Crystal record: SnCd3SeTe3 (Amm2)

SnCd3SeTe3 was built from MgCd3SeTe3 (Amm2; itself made from CdTe by substitution) by replacing Mg by Sn.

Method
Structure relaxed by HSE06 in the program VASP. Relaxed separately: r2SCAN (VASP).

Computing times, on virtual CPUs of a shared Intel Xeon server
Method | k-points | One run
HSE06 (VASP) | 4×2×2 | 8.2 min on 8 CPUs
r2SCAN (VASP) | 9×5×5 | 3 min on 6 CPUs
LAK (VASP) | 9×5×5 | 11 min on 2 CPUs
One run is the wall time to compute the 8-atom cell from scratch, at fixed geometry with those k-points, plus any analysis of its bands, orbitals and charges, which differs between methods. Semilocal runs correct the energies, forces and stresses of HSE06 (VASP) for a coarse k-mesh, and a single run's time leaves them out.

An atom moved by 1.0 Å as the cell relaxed, so its bonds may not be those that it was built with. The cell's proportions changed by 37% as it relaxed. A machine-learned potential finds that this structure, once disturbed, distorts and gains at least 11 meV per atom. Spin-orbit coupling is left out of the properties listed below, though the crystal holds Te. The HSE06 k-mesh is coarse, which can put its gap about 0.05 eV off.

Properties
Property | Method and value
Band gap (eV) | HSE06 gives 0.54, r2SCAN gives 0.22
Formation energy (eV/atom) | HSE06 gives −0.430, r2SCAN gives −0.424
Volume per atom (Å³) | HSE06 gives 32.96, r2SCAN gives 32.86

PBEsol in the program VASP disagrees on the formation energy, giving −0.288 eV/atom. Local-orbital WC in the program SIESTA has no result, as its relaxation didn't settle in 14 steps.

Stability
At 0 K, the machine-learned potential PET-MAD-S 1.6 finds no imaginary vibration in a supercell of 64 atoms.

Structure
The crystal is orthorhombic (Amm2). Its primitive cell in JSON:
{"lattice_angstrom": [[4.5293, 0.0, 0.0], [0.0, 5.2489, 5.5454], [0.0, -5.2489, 5.5454]], "species": ["Sn", "Se", "Cd", "Cd", "Cd", "Te", "Te", "Te"], "fractional": [[0.0, 0.9121, 0.9121], [0.5, 0.6813, 0.6813], [0.0, 0.5495, 0.5495], [0.5, 0.4656, 0.0193], [0.5, 0.0193, 0.4656], [0.0, 0.1804, 0.6017], [0.0, 0.6017, 0.1804], [0.5, 0.0902, 0.0902]]}